Relaxed structures: Mg4ZnO5

Films of Mg4ZnO5 with (110) faces were cut to different thicknesses. Each has the bulk's composition, and bare surfaces. Indices refer to the conventional cell of the ordered crystal (I4/m). On the cubic axes of the simpler crystal in which Mg and Zn aren't told apart, (110) is of the type {210}. The in-plane lattice was held at the bulk's, and all atoms relaxed.

The (110) surface of Mg4ZnO5 (I4/m), 4.7 Å film, relaxed in PBEsol (VASP):
10
Lattice="4.2206 0 0 -2.1103 4.7224 0 0 0 16.8406" pbc="T T F"
O 2.11 1.059 6.507
Mg 0 1.083 6.622
O 0 2.834 7.481
Mg 2.11 2.777 7.522
O 0 0 8.42
Zn 2.11 0 8.42
Mg 0 1.945 9.318
O 2.11 1.889 9.359
Mg 2.11 3.64 10.219
O 0 3.663 10.334

The (110) surface of Mg4ZnO5 (I4/m), 9.4 Å film, relaxed in PBEsol (VASP):
20
Lattice="4.2206 0 0 -2.1103 4.7224 0 0 0 21.563" pbc="T T F"
O 2.11 1.153 6.46
Mg 0 1.157 6.593
O 0 2.851 7.543
Mg 2.11 2.817 7.58
Zn 2.11 0.032 8.233
O 0 0.012 8.297
Mg 0 1.92 9.392
O 2.11 1.922 9.396
Mg 2.11 3.806 10.334
O 0 3.783 10.353
O 0 0.939 11.21
Mg 2.11 0.916 11.229
Mg 0 2.803 12.171
O 2.11 2.8 12.167
O 0 4.71 13.266
Zn 2.11 4.691 13.33
O 0 1.872 14.02
Mg 2.11 1.905 13.984
Mg 0 3.566 14.97
O 2.11 3.57 15.103

The (110) surface of Mg4ZnO5 (I4/m), 14.2 Å film, relaxed in PBEsol (VASP):
30
Lattice="4.2206 0 0 -2.1103 4.7224 0 0 0 26.2854" pbc="T T F"
O 2.11 1.144 6.467
Mg 0 1.149 6.597
O 0 2.847 7.538
Mg 2.11 2.813 7.577
Zn 2.11 0.026 8.243
O 0 0.01 8.303
Mg 0 1.927 9.392
O 2.11 1.926 9.4
O 0 3.785 10.339
Mg 2.11 3.802 10.321
Mg 2.11 0.928 11.234
O 0 0.953 11.21
Mg 0 2.833 12.21
O 2.11 2.806 12.195
Zn 0 0 13.143
O 2.11 0 13.143
O 0 1.916 14.091
Mg 2.11 1.89 14.075
Mg 0 3.794 15.051
O 2.11 3.77 15.075
O 2.11 0.937 15.946
Mg 0 0.92 15.965
O 0 2.797 16.885
Mg 2.11 2.795 16.894
Zn 0 4.697 18.042
O 2.11 4.712 17.982
Mg 0 1.909 18.708
O 2.11 1.875 18.748
Mg 2.11 3.573 19.689
O 0 3.578 19.818

The (110) surface of Mg4ZnO5 (I4/m), 18.9 Å film, relaxed in PBEsol (VASP):
40
Lattice="4.2206 0 0 -2.1103 4.7224 0 0 0 31.0078" pbc="T T F"
O 2.11 1.162 6.462
Mg 0 1.167 6.591
O 0 2.864 7.535
Mg 2.11 2.83 7.573
Zn 2.11 0.043 8.236
O 0 0.027 8.298
Mg 0 1.941 9.388
O 2.11 1.939 9.396
O 0 3.797 10.337
Mg 2.11 3.815 10.318
Mg 2.11 0.94 11.231
O 0 0.964 11.208
Mg 0 2.842 12.206
O 2.11 2.815 12.19
Zn 0 0.007 13.143
O 2.11 0.01 13.142
O 0 1.924 14.092
Mg 2.11 1.902 14.073
Mg 0 3.79 15.04
O 2.11 3.77 15.064
O 2.11 0.952 15.944
Mg 0 0.932 15.968
O 0 2.799 16.916
Mg 2.11 2.82 16.934
Zn 0 4.716 17.865
O 2.11 4.712 17.865
Mg 0 1.88 18.802
O 2.11 1.908 18.818
O 0 3.759 19.8
Mg 2.11 3.783 19.777
O 0 0.925 20.671
Mg 2.11 0.908 20.69
Mg 0 2.781 21.62
O 2.11 2.783 21.612
O 0 4.696 22.71
Zn 2.11 4.68 22.772
Mg 2.11 1.893 23.434
O 0 1.859 23.473
Mg 0 3.555 24.417
O 2.11 3.56 24.546
